Computed properties of TaNbFe4Ga2 (R-3m)

TaNbFe4Ga2 was built from TaNbFe4Al2 (R-3m; itself made from TaFe2Al by substitution) by replacing Al by Ga.

The geometry is from PBE (VASP, 450 eV cutoff) under symmetry constraints. Values from the machine-learned potential MACE-MPA-0 follow a separate relaxation.

Computing times, on virtual CPUs of a shared server
Method | k-points | One run
PBE (VASP) | 10×10×10 | 68 s on 6 CPUs
MACE-MPA-0 | n/a | under 1 s on 1 CPU
One run is the wall time to compute the 8-atom cell from scratch, at fixed geometry with those k-points, plus any analysis of its bands, orbitals and charges, which differs between methods.

The properties listed below are for a state with no moment on Fe.

data_TaNbFe4Ga2
_symmetry_space_group_name_H-M 'R-3m'
_symmetry_Int_Tables_number 166
_cell_length_a 4.18
_cell_length_b 4.18
_cell_length_c 20.479
_cell_angle_alpha 90
_cell_angle_beta 90
_cell_angle_gamma 120
loop_
_atom_site_label
_atom_site_fract_x
_atom_site_fract_y
_atom_site_fract_z
Ga1 0 0 0.2499
Fe1 0 0 0.375
Fe2 0 0 0.125
Nb1 0 0 0.5
Ta1 0 0 0

At 0 K, MACE-MPA-0 finds no imaginary vibration in a supercell of 32 atoms.

Band gap (eV): PBE gives 0.03
Formation energy (eV/atom): PBE gives −0.305, MACE-MPA-0 gives −0.254
Volume per atom (Å³): PBE gives 12.91, MACE-MPA-0 gives 13.21
Bulk modulus (GPa): MACE-MPA-0 gives 218

The PBE gap is so narrow that the bands may be crossed or inverted.